Computed properties of SrPdPt4 (P-6m2)

This crystal was built from CaPt5 (P6/mmm) by replacing Ca by Sr, then replacing 20% of the Pt by Pd in an ordered pattern.

Structure relaxed by PBEsol in the program GPAW. Also run on that structure: r2SCAN+rVV10 (VASP). Relaxed separately: the machine-learned potential MACE-MPA-0 and PBE (VASP).

Computing times, on virtual CPUs of a shared server
Method | k-points | One run
PBEsol (GPAW) | 8×8×9 | 1.9 min on 4 CPUs
PBE (VASP) | 8×8×9 | not given
r2SCAN+rVV10 (VASP) | 8×8×9 | not given
MACE-MPA-0 | n/a | under 1 s on 1 CPU
One run is the wall time to compute the 6-atom cell from scratch, at fixed geometry with those k-points, plus any analysis of its bands, orbitals and charges, which differs between methods.

The density of states is a broadened average over interpolated bands, and can be 20% or more from the value at the Fermi level itself.

The crystal is hexagonal (P-6m2). Its primitive cell in extended XYZ format, in Å:
6
Lattice="-4.6617 0 2.6914 4.6617 0 2.6914 0 4.3625 0" pbc="T T T"
Sr 0 0 0
Pd 1.554 0 2.691
Pt -1.554 0 2.691
Pt 2.33 2.181 4.035
Pt 0.002 2.181 2.691
Pt 2.33 2.181 1.348

At 0 K, MACE-MPA-0 finds no imaginary vibration in a supercell of 48 atoms. Its PBEsol energy of mixing from SrPt5 and SrPd5 in the P6/mmm structure is −29 meV/atom.

Method | Formation energy (eV/atom) | Volume per atom (Å³) | Bulk modulus (GPa) | Density of states within 0.4 eV of E_F (states/eV per atom)
PBEsol | −0.489 | 18.24 | n/a | 0.68
MACE-MPA-0 | −0.527 | 19.08 | 148 | n/a
r2SCAN+rVV10 | n/a | n/a | n/a | 0.62
PBE | −0.532 | 19.01 | n/a | 0.72

It has no band gap in PBEsol, and the states at the Fermi level are mainly Pt d.